Relaxed structures: MnFeSi4

In MnFeSi4, one Si atom in 36 (next to 4 Mn and 1 Si) was replaced by Ga, Ge or Pb. All runs used one cell of 54 atoms, in which the atoms and the lattice relaxed.

MnFeSi4 (P4/mmm), spin-polarized, relaxed in r2SCAN:
{"group": "P4/mmm", "cell": {"a": 2.714, "c": 10.208}, "sites": [["Fe", "1b", 0, 0, 0.5], ["Mn", "1a", 0, 0, 0], ["Si", "2h", 0.5, 0.5, 0.1359], ["Si", "2h", 0.5, 0.5, 0.3658]]}

Ga substituting for Si (next to 4 Mn and 1 Si) in MnFeSi4 (P4/mmm), 1 in 36, spin-polarized, relaxed in r2SCAN:
{"group": "P4mm", "cell": {"a": 8.14, "c": 10.259}, "sites": [["Fe", "1b", 0.5, 0.5, 0.4989], ["Fe", "4d", 0.1679, 0.1679, 0.5023], ["Fe", "4f", 0.1671, 0.5, 0.4996], ["Ga", "1a", 0, 0, 0.1495], ["Mn", "1b", 0.5, 0.5, 0.0008], ["Mn", "4d", 0.1681, 0.1681, 0.9959], ["Mn", "4f", 0.1675, 0.5, 0.9998], ["Si", "1a", 0, 0, 0.3744], ["Si", "1a", 0, 0, 0.6352], ["Si", "1a", 0, 0, 0.8634], ["Si", "4d", 0.3325, 0.3325, 0.3649], ["Si", "4d", 0.334, 0.334, 0.6345], ["Si", "4d", 0.3356, 0.3356, 0.1352], ["Si", "4d", 0.3374, 0.3374, 0.8637], ["Si", "4e", 0, 0.3327, 0.3659], ["Si", "4e", 0, 0.3343, 0.6344], ["Si", "4e", 0, 0.3359, 0.1352], ["Si", "4e", 0, 0.3384, 0.863]]}

Ga substituting for Si (next to 4 Mn and 1 Si) in MnFeSi4 (P4/mmm), 1 in 36, spin-polarized, relaxed in PBEsol:
{"group": "P4mm", "cell": {"a": 8.107, "c": 10.254}, "sites": [["Fe", "1b", 0.5, 0.5, 0.4994], ["Fe", "4d", 0.1674, 0.1674, 0.502], ["Fe", "4f", 0.1669, 0.5, 0.4996], ["Ga", "1a", 0, 0, 0.1463], ["Mn", "1b", 0.5, 0.5, 0.0007], ["Mn", "4d", 0.1683, 0.1683, 0.9958], ["Mn", "4f", 0.167, 0.5, 0.0002], ["Si", "1a", 0, 0, 0.3721], ["Si", "1a", 0, 0, 0.6369], ["Si", "1a", 0, 0, 0.8653], ["Si", "4d", 0.3328, 0.3328, 0.364], ["Si", "4d", 0.3335, 0.3335, 0.1348], ["Si", "4d", 0.334, 0.334, 0.6357], ["Si", "4d", 0.3348, 0.3348, 0.8645], ["Si", "4e", 0, 0.3329, 0.3643], ["Si", "4e", 0, 0.3331, 0.1338], ["Si", "4e", 0, 0.3343, 0.6359], ["Si", "4e", 0, 0.3351, 0.8642]]}

Ge substituting for Si (next to 4 Mn and 1 Si) in MnFeSi4 (P4/mmm), 1 in 36, spin-polarized, relaxed in r2SCAN:
{"group": "P4mm", "cell": {"a": 8.15, "c": 10.23}, "sites": [["Fe", "1b", 0.5, 0.5, 0.4994], ["Fe", "4d", 0.1679, 0.1679, 0.5007], ["Fe", "4f", 0.167, 0.5, 0.4996], ["Ge", "1a", 0, 0, 0.1457], ["Mn", "1b", 0.5, 0.5, 0.0002], ["Mn", "4d", 0.1672, 0.1672, 0.9987], ["Mn", "4f", 0.1676, 0.5, 0.9994], ["Si", "1a", 0, 0, 0.3741], ["Si", "1a", 0, 0, 0.6338], ["Si", "1a", 0, 0, 0.8621], ["Si", "4d", 0.3329, 0.3329, 0.3651], ["Si", "4d", 0.3334, 0.3334, 0.6344], ["Si", "4d", 0.3364, 0.3364, 0.1353], ["Si", "4d", 0.3369, 0.3369, 0.8639], ["Si", "4e", 0, 0.3332, 0.366], ["Si", "4e", 0, 0.3335, 0.634], ["Si", "4e", 0, 0.3375, 0.8634], ["Si", "4e", 0, 0.3395, 0.1357]]}

Ge substituting for Si (next to 4 Mn and 1 Si) in MnFeSi4 (P4/mmm), 1 in 36, spin-polarized, relaxed in PBEsol:
{"group": "P4mm", "cell": {"a": 8.115, "c": 10.225}, "sites": [["Fe", "1b", 0.5, 0.5, 0.4997], ["Fe", "4d", 0.1671, 0.1671, 0.5007], ["Fe", "4f", 0.1667, 0.5, 0.4996], ["Ge", "1a", 0, 0, 0.1431], ["Mn", "1b", 0.5, 0.5, 0], ["Mn", "4d", 0.1668, 0.1668, 0.9991], ["Mn", "4f", 0.1675, 0.5, 0.9993], ["Si", "1a", 0, 0, 0.3715], ["Si", "1a", 0, 0, 0.6362], ["Si", "1a", 0, 0, 0.8645], ["Si", "4d", 0.3332, 0.3332, 0.3637], ["Si", "4d", 0.3335, 0.3335, 0.1343], ["Si", "4d", 0.3336, 0.3336, 0.6358], ["Si", "4d", 0.3338, 0.3338, 0.8649], ["Si", "4e", 0, 0.3336, 0.3639], ["Si", "4e", 0, 0.3339, 0.636], ["Si", "4e", 0, 0.3339, 0.8653], ["Si", "4e", 0, 0.3365, 0.1336]]}

Pb substituting for Si (next to 4 Mn and 1 Si) in MnFeSi4 (P4/mmm), 1 in 36, spin-polarized, relaxed in r2SCAN:
{"group": "P4mm", "cell": {"a": 8.195, "c": 10.289}, "sites": [["Fe", "1b", 0.5, 0.5, 0.4973], ["Fe", "4d", 0.171, 0.171, 0.5041], ["Fe", "4f", 0.1673, 0.5, 0.4989], ["Mn", "1b", 0.5, 0.5, 0.0009], ["Mn", "4d", 0.1701, 0.1701, 0.9926], ["Mn", "4f", 0.1685, 0.5, 0.9983], ["Pb", "1a", 0, 0, 0.1621], ["Si", "1a", 0, 0, 0.3972], ["Si", "1a", 0, 0, 0.6371], ["Si", "1a", 0, 0, 0.8626], ["Si", "4d", 0.3319, 0.3319, 0.3647], ["Si", "4d", 0.335, 0.335, 0.6338], ["Si", "4d", 0.3363, 0.3363, 0.1344], ["Si", "4d", 0.3387, 0.3387, 0.8624], ["Si", "4e", 0, 0.3335, 0.3674], ["Si", "4e", 0, 0.3349, 0.6335], ["Si", "4e", 0, 0.3396, 0.8617], ["Si", "4e", 0, 0.3442, 0.1338]]}

Pb substituting for Si (next to 4 Mn and 1 Si) in MnFeSi4 (P4/mmm), 1 in 36, spin-polarized, relaxed in PBEsol:
{"group": "P4mm", "cell": {"a": 8.147, "c": 10.29}, "sites": [["Fe", "1b", 0.5, 0.5, 0.4978], ["Fe", "4d", 0.1689, 0.1689, 0.5044], ["Fe", "4f", 0.1671, 0.5, 0.4987], ["Mn", "1b", 0.5, 0.5, 0.0006], ["Mn", "4d", 0.1704, 0.1704, 0.9929], ["Mn", "4f", 0.1688, 0.5, 0.9987], ["Pb", "1a", 0, 0, 0.1589], ["Si", "1a", 0, 0, 0.3936], ["Si", "1a", 0, 0, 0.6396], ["Si", "1a", 0, 0, 0.8652], ["Si", "4d", 0.3325, 0.3325, 0.3635], ["Si", "4d", 0.3339, 0.3339, 0.134], ["Si", "4d", 0.3352, 0.3352, 0.6352], ["Si", "4d", 0.3358, 0.3358, 0.8631], ["Si", "4e", 0, 0.3344, 0.3646], ["Si", "4e", 0, 0.3359, 0.6358], ["Si", "4e", 0, 0.336, 0.8637], ["Si", "4e", 0, 0.342, 0.1313]]}
